Relaxed structures: Pt7Ag4

In Pt7Ag4, every Pt atom was replaced by Ni or Pd. Each began in the structure of Pt7Ag4, and the atoms and the lattice relaxed within its symmetry.

Pt7Ag4 (C2/m), relaxed in PBEsol (VASP):
{"group": "C2/m", "cell": {"a": 18.432, "b": 2.757, "c": 6.909, "beta": 104.41}, "sites": [["Ag", "4i", 0.1378, 0.5, 0.0822], ["Ag", "4i", 0.2237, 0.5, 0.8151], ["Pt", "2a", 0, 0, 0], ["Pt", "4i", 0.0496, 0.5, 0.3565], ["Pt", "4i", 0.0838, 0, 0.7132], ["Pt", "4i", 0.1836, 0, 0.4529]]}

Ni7Ag4 (C2/m), spin-polarized, relaxed in PBEsol (VASP):
{"group": "C2/m", "cell": {"a": 16.813, "b": 2.653, "c": 6.641, "beta": 109.72}, "sites": [["Ag", "4i", 0.1324, 0.5, 0.2092], ["Ag", "4i", 0.2088, 0.5, 0.6386], ["Ni", "2a", 0, 0, 0], ["Ni", "4i", 0.0585, 0.5, 0.7648], ["Ni", "4i", 0.0614, 0, 0.4514], ["Ni", "4i", 0.1845, 0, 0.9454]]}

Pd7Ag4 (C2/m), relaxed in PBEsol (VASP):
{"group": "C2/m", "cell": {"a": 18.263, "b": 2.766, "c": 6.825, "beta": 103.91}, "sites": [["Ag", "4i", 0.1357, 0.5, 0.088], ["Ag", "4i", 0.2247, 0.5, 0.8134], ["Pd", "2a", 0, 0, 0], ["Pd", "4i", 0.0468, 0.5, 0.3625], ["Pd", "4i", 0.0866, 0, 0.7198], ["Pd", "4i", 0.1819, 0, 0.4539]]}

Ni7Ag4 (C2/m), held on the lattice of Pt7Ag4, spin-polarized, relaxed in r2SCAN (VASP):
{"group": "C2/m", "cell": {"a": 18.646, "b": 2.774, "c": 7.0, "beta": 105.01}, "sites": [["Ag", "4i", 0.1224, 0.5, 0.9458], ["Ag", "4i", 0.2061, 0.5, 0.6118], ["Ni", "2a", 0, 0, 0], ["Ni", "4i", 0.0152, 0.5, 0.3107], ["Ni", "4i", 0.0775, 0, 0.5921], ["Ni", "4i", 0.1195, 0, 0.2846]]}

Ni7Ag4 (C2/m), held on the lattice of Pt7Ag4, spin-polarized, relaxed in PBEsol (VASP):
{"group": "C2/m", "cell": {"a": 18.432, "b": 2.757, "c": 6.909, "beta": 104.41}, "sites": [["Ag", "4i", 0.1216, 0.5, 0.9477], ["Ag", "4i", 0.2074, 0.5, 0.6163], ["Ni", "2a", 0, 0, 0], ["Ni", "4i", 0.0162, 0.5, 0.3102], ["Ni", "4i", 0.078, 0, 0.5961], ["Ni", "4i", 0.1227, 0, 0.2882]]}
